Relaxed structures: WMoN2

Biaxial strain was applied to WMoN2 in the (10-10) plane. Positive strain is tensile. The atoms and the rest of the lattice relaxed, so that the only stress is the imposed one.

WMoN2 (P-3m1), -1% biaxial strain in the (10-10) plane, relaxed in PBEsol (VASP):
{"group": "C2/m", "cell": {"a": 4.946, "b": 2.803, "c": 5.64, "beta": 90.03}, "sites": [["Mo", "2c", 0, 0, 0.5], ["N", "4i", 0.1692, 0.5, 0.751], ["W", "2a", 0, 0, 0]]}

WMoN2 (P-3m1), +1% biaxial strain in the (10-10) plane, relaxed in PBEsol (VASP):
{"group": "C2/m", "cell": {"a": 4.868, "b": 2.86, "c": 5.753, "beta": 90.03}, "sites": [["Mo", "2c", 0, 0, 0.5], ["N", "4i", 0.1644, 0.5, 0.2487], ["W", "2a", 0, 0, 0]]}

WMoN2 (P-3m1), +2% biaxial strain in the (10-10) plane, relaxed in PBEsol (VASP):
{"group": "C2/m", "cell": {"a": 4.834, "b": 2.888, "c": 5.81, "beta": 90.07}, "sites": [["Mo", "2c", 0, 0, 0.5], ["N", "4i", 0.1623, 0.5, 0.2485], ["W", "2a", 0, 0, 0]]}

WMoN2 (P-3m1), +2% biaxial strain in the (10-10) plane, other dimensions held, relaxed in PBEsol (VASP):
{"group": "C2/m", "cell": {"a": 4.905, "b": 2.888, "c": 5.81, "beta": 90.0}, "sites": [["Mo", "2c", 0, 0, 0.5], ["N", "4i", 0.1642, 0.5, 0.7518], ["W", "2a", 0, 0, 0]]}
